Computed properties of CaCuAl (P4/nmm)

CaCuAl was derived from CaPtAl (P4/nmm) by replacing Pt by Cu.

r2SCAN: meta-GGA DFT, gave the structure
HSE06: hybrid DFT, relaxed for itself

Computing times, on virtual CPUs of a shared Intel Xeon server
Method | k-points | One run
r2SCAN | 9×9×6 | 49 s on 1 CPU
r2SCAN+SOC | 9×9×6 | 3.7 min on 1 CPU
HSE06 | 7×7×5 | 51 s on 4 CPUs
One run is the wall time to compute the 6-atom cell from scratch, at fixed geometry with those k-points, plus any analysis of its bands, orbitals and charges, which differs between methods.

The plasma energy is the unscreened one, from the bands' slopes on the Fermi surface, which was sampled on a fine grid of its own, and not on the k-mesh. It is not the plasmon's energy, which is shifted by transitions between bands. Among metals that have been measured, Drude fits to optical data mostly come within 10% of such values for simple and noble metals. They are up to about 40% lower for transition metals and their compounds, and lower still for strongly correlated ones. The mean over directions is a root mean square, and can be far from the value in any one direction: here the values in the basal plane and along c differ by a factor of up to 2.2. The resistivity is only the part that phonons cause in a perfect, ordered crystal, by the Boltzmann equation with harmonic phonons and no thermal expansion. In tests, half of 74 compounds measured 1.1 to 2 times r2SCAN's value, or 1.2 to 2.1 times PBEsol's, in part from their defects. A quarter measured more, carbides often several times as much, and a few about a third less than was computed. The mean over directions is the inverse of the mean conductivity, and is near a polycrystal's value. HSE06 tends to make a metal's bands too wide and its moments too large, so a GGA is often nearer to measurement.

The crystal is tetragonal (P4/nmm). Its primitive cell in POSCAR format:
CaCuAl
1.0
4.1786 0 0
0 4.1786 0
0 0 7.1015
Al Ca Cu
2 2 2
Direct
0 0 0
0.5 0.5 0
0.5 0 0.3411
0 0.5 0.6589
0.5 0 0.8056
0 0.5 0.1944

At 0 K, r2SCAN finds no imaginary vibration in a supercell of 108 atoms.

Property | r2SCAN | HSE06
Formation energy (eV/atom) | −0.276 | −0.251
Volume per atom (Å³) | 20.67 | 21.29
Resistivity from phonons at 300 K (mean over directions), in μΩ cm | 11.7 | n/a
Drude plasma energy (mean over directions), in eV | 5.43 | n/a

It has no band gap in r2SCAN. It has none in HSE06 either.